Cubic MgMoRuIr from first principles

This crystal was built from MgTaRuIr (F-43m) by replacing Ta by Mo.

VASP relaxed the cell in r2SCAN, with PBE PAW potentials (Mg, Mo_sv, Ru_pv, Ir), a 450 eV cutoff, Gaussian smearing of 0.1 eV. A copy was also relaxed with PBEsol (Quantum ESPRESSO), TPSS (VASP) and LDA (VASP).

Computing times, on virtual CPUs of a shared Intel Xeon server
Method | k-points | One run
r2SCAN (VASP) | 10×10×10 | not given
PBEsol (Quantum ESPRESSO) | 10×10×10 | 2.1 min on 1 CPU
LDA (VASP) | 10×10×10 | not given
mTASK (VASP) | 10×10×10 | not given
TPSS (VASP) | 10×10×10 | not given
PBEsol+DMFT (w2dynamics) | 16×16×16 | not given
One run is the wall time to compute the 4-atom cell from scratch, at fixed geometry with those k-points, plus any analysis of its bands, orbitals and charges, which differs between methods. DMFT's k-points and times are for primitive cells, which can have fewer atoms, and one run covers its bands and all the iterations of its loop.

The Fermi velocity is from interpolated bands, which at times puts it 10 to 20% too low. The density of states is a broadened average over interpolated bands, and can be 20% or more from the value at the Fermi level itself.

Formation energy (eV/atom): r2SCAN gives −0.139, PBEsol gives −0.052, TPSS gives −0.053, LDA gives −0.079
Volume per atom (Å³): r2SCAN gives 14.71, PBEsol gives 14.47, TPSS gives 14.78, LDA gives 14.26
Density of states at E_F (states/eV per atom): r2SCAN gives 1.26, PBEsol gives 1.23, TPSS gives 1.26, LDA gives 1.20
Highest phonon at Γ (cm⁻¹): r2SCAN gives 340, PBEsol gives 344, LDA gives 346
Mean Fermi velocity (10⁵ m/s): r2SCAN gives 2.1, PBEsol gives 2.1, TPSS gives 2.1, LDA gives 2.2

It has no band gap in r2SCAN, and the states at the Fermi level are mainly Mo d, Ru d and Ir d. Dynamical mean-field theory (PBEsol+DMFT in w2dynamics; U = 3.2 eV and J = 0.53 eV on Mo d; U = 4.7 eV and J = 0.62 eV on Ru d) describes the paramagnet at 600 K. Such results depend on U and J. The paramagnet is a Fermi liquid. It has a mass enhancement of 1.2 and no large unscreened d moment.

At 0 K, r2SCAN finds no imaginary vibration at the zone centre, though PBEsol finds it unstable against strain.

data_MgMoRuIr
_symmetry_space_group_name_H-M 'F-43m'
_symmetry_Int_Tables_number 216
_cell_length_a 6.174
_cell_length_b 6.174
_cell_length_c 6.174
_cell_angle_alpha 90
_cell_angle_beta 90
_cell_angle_gamma 90
loop_
_atom_site_label
_atom_site_fract_x
_atom_site_fract_y
_atom_site_fract_z
Mg1 0 0 0
Ru1 0.25 0.25 0.25
Mo1 0 0 0.5
Ir1 0.25 0.25 0.75